Relaxed structures: SrMg3Ag2

In SrMg3Ag2, every Ag atom was replaced by Cu, Pd or Cd. Each began in the structure of SrMg3Ag2, and the atoms and the lattice relaxed within its symmetry.

SrMg3Ag2 (P6/mmm), relaxed in rev-vdW-DF2 (VASP):
{"group": "P6/mmm", "cell": {"a": 6.019, "c": 4.567}, "sites": [["Ag", "2c", "1/3", "2/3", 0], ["Mg", "3g", 0, 0.5, 0.5], ["Sr", "1a", 0, 0, 0]]}

SrMg3Ag2 (P6/mmm), relaxed in OFR2 (VASP):
{"group": "P6/mmm", "cell": {"a": 5.978, "c": 4.542}, "sites": [["Ag", "2c", "1/3", "2/3", 0], ["Mg", "3g", 0, 0.5, 0.5], ["Sr", "1a", 0, 0, 0]]}

SrMg3Cu2 (P6/mmm), unstable to distortion according to a learned potential, relaxed in PBEsol (our DFT code):
{"group": "P6/mmm", "cell": {"a": 5.998, "c": 4.165}, "sites": [["Cu", "2c", "1/3", "2/3", 0], ["Mg", "3g", 0, 0.5, 0.5], ["Sr", "1a", 0, 0, 0]]}

SrMg3Cu2 (P6/mmm), unstable to distortion according to a learned potential, relaxed in rev-vdW-DF2 (VASP):
{"group": "P6/mmm", "cell": {"a": 6.036, "c": 4.191}, "sites": [["Cu", "2c", "1/3", "2/3", 0], ["Mg", "3g", 0, 0.5, 0.5], ["Sr", "1a", 0, 0, 0]]}

SrMg3Cu2 (P6/mmm), unstable to distortion according to a learned potential, relaxed in OFR2 (VASP):
{"group": "P6/mmm", "cell": {"a": 5.989, "c": 4.163}, "sites": [["Cu", "2c", "1/3", "2/3", 0], ["Mg", "3g", 0, 0.5, 0.5], ["Sr", "1a", 0, 0, 0]]}

SrMg3Pd2 (P6/mmm), unstable to distortion according to a learned potential, relaxed in PBEsol (our DFT code):
{"group": "P6/mmm", "cell": {"a": 5.939, "c": 4.217}, "sites": [["Mg", "3g", 0, 0.5, 0.5], ["Pd", "2c", "1/3", "2/3", 0], ["Sr", "1a", 0, 0, 0]]}

SrMg3Pd2 (P6/mmm), unstable to distortion according to a learned potential, relaxed in rev-vdW-DF2 (VASP):
{"group": "P6/mmm", "cell": {"a": 5.98, "c": 4.224}, "sites": [["Mg", "3g", 0, 0.5, 0.5], ["Pd", "2c", "1/3", "2/3", 0], ["Sr", "1a", 0, 0, 0]]}

SrMg3Pd2 (P6/mmm), unstable to distortion according to a learned potential, relaxed in OFR2 (VASP):
{"group": "P6/mmm", "cell": {"a": 5.93, "c": 4.223}, "sites": [["Mg", "3g", 0, 0.5, 0.5], ["Pd", "2c", "1/3", "2/3", 0], ["Sr", "1a", 0, 0, 0]]}

SrMg3Cd2 (P6/mmm), relaxed in PBEsol (our DFT code):
{"group": "P6/mmm", "cell": {"a": 6.06, "c": 4.804}, "sites": [["Cd", "2c", "1/3", "2/3", 0], ["Mg", "3g", 0, 0.5, 0.5], ["Sr", "1a", 0, 0, 0]]}

SrMg3Cd2 (P6/mmm), relaxed in rev-vdW-DF2 (VASP):
{"group": "P6/mmm", "cell": {"a": 6.095, "c": 4.828}, "sites": [["Cd", "2c", "1/3", "2/3", 0], ["Mg", "3g", 0, 0.5, 0.5], ["Sr", "1a", 0, 0, 0]]}

SrMg3Cd2 (P6/mmm), relaxed in OFR2 (VASP):
{"group": "P6/mmm", "cell": {"a": 6.053, "c": 4.793}, "sites": [["Cd", "2c", "1/3", "2/3", 0], ["Mg", "3g", 0, 0.5, 0.5], ["Sr", "1a", 0, 0, 0]]}

SrMg3Cu2 (P6/mmm), held on the lattice of SrMg3Ag2, relaxed in r2SCAN (our DFT code):
{"group": "P6/mmm", "cell": {"a": 6.047, "c": 4.579}, "sites": [["Cu", "2c", "1/3", "2/3", 0], ["Mg", "3g", 0, 0.5, 0.5], ["Sr", "1a", 0, 0, 0]]}

SrMg3Cu2 (P6/mmm), held on the lattice of SrMg3Ag2, relaxed in PBEsol (our DFT code):
{"group": "P6/mmm", "cell": {"a": 5.985, "c": 4.543}, "sites": [["Cu", "2c", "1/3", "2/3", 0], ["Mg", "3g", 0, 0.5, 0.5], ["Sr", "1a", 0, 0, 0]]}

SrMg3Cu2 (P6/mmm), held on the lattice of SrMg3Ag2, relaxed in rev-vdW-DF2 (VASP):
{"group": "P6/mmm", "cell": {"a": 6.019, "c": 4.567}, "sites": [["Cu", "2c", "1/3", "2/3", 0], ["Mg", "3g", 0, 0.5, 0.5], ["Sr", "1a", 0, 0, 0]]}

SrMg3Cu2 (P6/mmm), held on the lattice of SrMg3Ag2, relaxed in OFR2 (VASP):
{"group": "P6/mmm", "cell": {"a": 5.978, "c": 4.542}, "sites": [["Cu", "2c", "1/3", "2/3", 0], ["Mg", "3g", 0, 0.5, 0.5], ["Sr", "1a", 0, 0, 0]]}
